In6AlP5As2 (R3m)

The starting structure is that of InP (F-43m), with 2/7 of the P replaced by As and 1/7 of the In replaced by Al in one ordered arrangement.

The geometry is from PBE (VASP, 450 eV cutoff) under symmetry constraints. Values from the machine-learned potential PET-OMAD-S follow a separate relaxation.

Computing times, on virtual CPUs of a shared server
Method | k-points | One run
PBE (VASP) | 7×7×7 | 2.3 min on 12 CPUs
PET-OMAD-S | n/a | under 1 s on 1 CPU
One run is the wall time to compute the 14-atom cell from scratch, at fixed geometry with those k-points, plus any analysis of its bands, orbitals and charges, which differs between methods.

The formation energy's elemental references include orthorhombic P.

Property | Method and value
Formation energy (eV/atom) | PBE gives −0.269, PET-OMAD-S gives −0.234
Bulk modulus (GPa) | PET-OMAD-S gives 63

mBJ in the program VASP has no result, as it failed a test of convergence.

At 0 K, PET-OMAD-S finds no imaginary vibration in a supercell of 56 atoms.

data_In6AlP5As2
_symmetry_space_group_name_H-M 'R3m'
_symmetry_Int_Tables_number 160
_cell_length_a 4.214
_cell_length_b 4.214
_cell_length_c 72.231
_cell_angle_alpha 90
_cell_angle_beta 90
_cell_angle_gamma 120
loop_
_atom_site_label
_atom_site_fract_x
_atom_site_fract_y
_atom_site_fract_z
Al1 0 0 0.7131
P1 0 0 0.9659
P2 0 0 0.2516
P3 0 0 0.8202
P4 0 0 0.1059
P5 0 0 0.6802
As1 0 0 0.5361
As2 0 0 0.3902
In1 0 0 0.0016
In2 0 0 0.2873
In3 0 0 0.573
In4 0 0 0.8559
In5 0 0 0.1416
In6 0 0 0.4273

Al has 3 As at 2.55 and 1 P at 2.38 Å.